Relaxed structures: MgZn3SSe3

One point defect at a time was put into MgZn3SSe3: Mg vacancy; Mg-on-Zn antisite (site 1 of 3). The perfect cell has 32 atoms. Its lattice was held, and the atoms relaxed.

A neutral Mg vacancy in MgZn3SSe3 (Cm), 32-atom cell, relaxed in r2SCAN:
31
Lattice="-3.2499 4.0104 6.1336 -3.2499 -4.0104 6.1336 11.596 4.0104 6.0752" pbc="T T T"
Zn 1.852 -0.075 3.473
Zn 5.285 2.005 3.985
Se 0.051 0.004 5.192
Zn 0.207 -2.005 6.63
Zn 0.185 2.005 6.715
Zn 7.7 4.013 6.712
Mg 3.519 -0.005 7.148
Mg 3.519 4.016 7.148
S 2.29 2.005 7.787
S 9.711 3.989 7.779
Se -1.752 2.005 8.163
Se -1.588 -2.005 8.295
Se 5.821 4.025 8.318
Zn -1.398 0.075 9.606
Zn 6.041 2.005 9.702
Zn 6.098 6.016 9.774
Zn 2.055 2.005 10.119
Zn 9.458 4.021 10.056
Se 0.778 0.01 10.762
Se 8.221 2.005 10.779
Se 0.778 4.001 10.762
Se 8.25 6.016 10.867
Se -3.199 -0.004 11.326
Se 4.202 2.005 11.358
Se 4.191 6.016 11.363
Zn 4.45 4.007 12.846
Mg 7.655 2.005 13.297
S -0.974 2.005 13.919
S 6.461 4.031 13.913
Se 2.571 3.995 14.452
Zn 6.208 3.999 16.189

A neutral Mg vacancy in MgZn3SSe3 (Cm), 32-atom cell, relaxed in PBEsol:
31
Lattice="-3.2394 3.9912 6.1035 -3.2394 -3.9912 6.1035 11.5382 3.9912 6.0344" pbc="T T T"
Zn 1.842 -0.084 3.44
Zn 5.258 1.996 3.958
Se 0.049 0.006 5.157
Zn 0.192 -1.996 6.588
Zn 0.169 1.996 6.682
Zn 7.666 3.992 6.678
Mg 3.494 -0.006 7.108
Mg 3.494 3.997 7.108
S 2.258 1.996 7.75
S 9.676 3.928 7.726
Se -1.791 1.996 8.092
Se -1.591 -1.996 8.251
Se 5.799 4.011 8.278
Zn -1.398 0.084 9.544
Zn 6.018 1.996 9.65
Zn 6.074 5.987 9.737
Zn 9.405 4.012 9.989
Zn 2.05 1.996 10.07
Se 0.768 0.012 10.693
Se 8.189 1.996 10.719
Se 0.768 3.979 10.693
Se 8.215 5.987 10.837
Se -3.191 -0.006 11.261
Se 4.187 1.996 11.301
Se 4.16 5.987 11.302
Zn 4.426 3.991 12.781
Mg 7.578 1.996 13.231
S -0.997 1.996 13.847
S 6.436 4.055 13.829
Se 2.56 3.971 14.382
Zn 6.165 3.971 16.093

A neutral Mg-on-Zn antisite (site 1 of 3) in MgZn3SSe3 (Cm), 32-atom cell, relaxed in r2SCAN:
32
Lattice="-3.2499 4.0104 6.1336 -3.2499 -4.0104 6.1336 11.596 4.0104 6.0752" pbc="T T T"
Zn 1.871 0 3.573
Zn 5.271 2.019 3.982
Se 0.037 0 5.224
Zn 7.64 4.01 6.624
Zn 0.217 -2.004 6.66
Zn 0.217 2.004 6.66
Mg 3.493 0 7.161
Mg 3.519 4.01 7.164
S 2.274 2.01 7.791
S 9.702 4.01 7.767
Se -1.586 -2.011 8.314
Se -1.586 2.011 8.314
Se 5.829 4.01 8.28
Zn -1.404 0 9.693
Zn 6.029 2.001 9.667
Zn 6.029 6.019 9.667
Zn 2.021 1.991 10.116
Zn 9.458 4.01 10.1
Zn -5.374 0 10.184
Se 0.772 0 10.791
Se 8.211 2.005 10.762
Se 0.801 4.01 10.795
Se 8.211 6.016 10.762
Se 4.195 1.956 11.289
Se 4.195 6.065 11.289
Se -3.208 0 11.37
Mg 4.399 4.01 12.771
Mg 7.713 1.993 13.272
Mg 7.713 6.028 13.272
S -0.976 2 13.925
S 6.534 4.01 13.944
Se 2.515 4.01 14.446

A neutral Mg-on-Zn antisite (site 1 of 3) in MgZn3SSe3 (Cm), 32-atom cell, relaxed in PBEsol:
32
Lattice="-3.2394 3.9912 6.1035 -3.2394 -3.9912 6.1035 11.5382 3.9912 6.0344" pbc="T T T"
Zn 1.866 0 3.555
Zn -2.126 0 4.006
Zn 5.245 2.012 3.956
Se 0.036 0 5.194
Zn 0.206 -1.994 6.622
Zn 0.206 1.994 6.622
Zn 7.597 3.991 6.582
Mg 3.461 0 7.12
Mg 3.493 3.991 7.126
S 9.637 3.991 7.724
S 2.244 2.001 7.751
Se 5.802 3.991 8.233
Se -1.58 -2.003 8.274
Se -1.58 2.003 8.274
Zn -1.403 0 9.643
Zn 6.001 1.993 9.611
Zn 6.001 5.989 9.611
Zn -5.353 0 10.137
Zn 2.006 1.98 10.059
Se 0.764 0 10.729
Se 8.173 1.996 10.695
Se 0.8 3.991 10.734
Se 8.173 5.987 10.695
Se 4.17 1.939 11.217
Se 4.17 6.043 11.217
Se -3.198 0 11.312
Mg 4.365 3.991 12.698
Mg 7.663 1.981 13.198
Mg 7.663 6.001 13.198
S -0.996 1.99 13.854
S 6.491 3.991 13.875
Se 2.489 3.991 14.375
